Relaxed structures: Y2Si2O7

Biaxial strain was applied to Y2Si2O7 in the (001) plane. Positive strain is tensile. Indices refer to the conventional cell of the ordered crystal (P21/c). The atoms and the rest of the lattice relaxed, so that the only stress is the imposed one.

Y2Si2O7 (P21/c), -0.75% biaxial strain in the (001) plane, relaxed in PBEsol (Quantum ESPRESSO):
{"group": "P2_1/c", "cell": {"a": 4.672, "b": 10.737, "c": 5.615, "beta": 96.19}, "sites": [["O", "2d", 0.5, 0, 0.5], ["O", "4e", 0.1188, 0.6831, 0.9577], ["O", "4e", 0.2026, 0.5516, 0.3657], ["O", "4e", 0.3831, 0.2042, 0.2463], ["Si", "4e", 0.3573, 0.6127, 0.1436], ["Y", "4e", 0.1138, 0.1509, 0.9076]]}

Y2Si2O7 (P21/c), -1.5% biaxial strain in the (001) plane, relaxed in PBEsol (Quantum ESPRESSO):
{"group": "P2_1/c", "cell": {"a": 4.637, "b": 10.656, "c": 5.66, "beta": 96.38}, "sites": [["O", "2d", 0.5, 0, 0.5], ["O", "4e", 0.1141, 0.6822, 0.9558], ["O", "4e", 0.201, 0.5519, 0.3641], ["O", "4e", 0.3867, 0.2055, 0.247], ["Si", "4e", 0.3542, 0.6125, 0.1421], ["Y", "4e", 0.1168, 0.1513, 0.9094]]}

Y2Si2O7 (P21/c), -2.25% biaxial strain in the (001) plane, relaxed in PBEsol (Quantum ESPRESSO):
{"group": "P2_1/c", "cell": {"a": 4.602, "b": 10.574, "c": 5.708, "beta": 96.66}, "sites": [["O", "2d", 0.5, 0, 0.5], ["O", "4e", 0.1072, 0.6808, 0.953], ["O", "4e", 0.1988, 0.5522, 0.3617], ["O", "4e", 0.3924, 0.2072, 0.2489], ["Si", "4e", 0.3498, 0.6122, 0.1398], ["Y", "4e", 0.1212, 0.1518, 0.9128]]}

Y2Si2O7 (P21/c), -2.25% biaxial strain in the (001) plane, other dimensions held, relaxed in PBEsol (Quantum ESPRESSO):
{"group": "P2_1/c", "cell": {"a": 4.602, "b": 10.574, "c": 5.568, "beta": 95.86}, "sites": [["O", "2d", 0.5, 0, 0.5], ["O", "4e", 0.1092, 0.6818, 0.9549], ["O", "4e", 0.2034, 0.5534, 0.37], ["O", "4e", 0.3906, 0.2077, 0.2464], ["Si", "4e", 0.3524, 0.6139, 0.1419], ["Y", "4e", 0.1226, 0.1497, 0.9091]]}
